Tetragonal Pd4Ag2ZnHg from first principles

Pd4Ag2ZnHg was derived from Pd2AgZn (P4/mmm) by making a 1 + 1 superlattice of Zn and Hg (110) planes.

We optimised the atoms and lattice with plane-wave r2SCAN in our DFT code, keeping the symmetry. For comparison we relaxed it with the hybrid HSE06 (our DFT code), PBEsol (our DFT code) and the machine-learned potential MACE-MPA-0.

Computing times, on virtual CPUs of a shared AMD EPYC server
Method | k-points | One run
r2SCAN (our DFT code) | 9×9×5 | 56 s on 1 CPU
r2SCAN (VASP) | 9×9×5 | not given
PBEsol (our DFT code) | 9×9×5 | 31 s on 1 CPU
SCAN (VASP) | 9×9×5 | not given
HSE12s (our DFT code) | 9×9×5 | 50 s on 8 CPUs
HSE06 (our DFT code) | 9×9×5 | 48 s on 8 CPUs
MACE-MPA-0 | n/a | under 1 s on 1 CPU
One run is the wall time to compute the 8-atom cell from scratch, at fixed geometry with those k-points, plus any analysis of its bands, orbitals and charges, which differs between methods.

HSE06 tends to make a metal's bands too wide and its moments too large, so a GGA is often nearer to measurement. The density of states is a broadened average over interpolated bands, and can be 20% or more from the value at the Fermi level itself.

The crystal is tetragonal (P4/mmm). Its primitive cell in JSON:
{"lattice_angstrom": [[0.0, 4.263, 0.0], [0.0, 0.0, 4.263], [7.0245, 0.0, 0.0]], "species": ["Hg", "Zn", "Pd", "Pd", "Pd", "Pd", "Ag", "Ag"], "fractional": [[0.5, 0.0, 0.5], [0.0, 0.5, 0.5], [0.0, 0.0, 0.7399], [0.5, 0.5, 0.7399], [0.0, 0.0, 0.2601], [0.5, 0.5, 0.2601], [0.5, 0.0, 0.0], [0.0, 0.5, 0.0]]}

Property | Method and value
Formation energy (eV/atom) | r2SCAN gives −0.243, HSE06 gives −0.355, PBEsol gives −0.227, MACE-MPA-0 gives −0.207
Volume per atom (Å³) | r2SCAN gives 15.96, HSE06 gives 16.17, PBEsol gives 15.51, MACE-MPA-0 gives 16.55
Bulk modulus (GPa) | MACE-MPA-0 gives 116
Density of states within 0.4 eV of E_F (states/eV per atom) | r2SCAN gives 0.25, HSE06 gives 0.21, PBEsol gives 0.28

It has no band gap in r2SCAN. It has none in HSE12s or HSE06 either.

At 0 K, MACE-MPA-0 finds no imaginary vibration in a supercell of 32 atoms.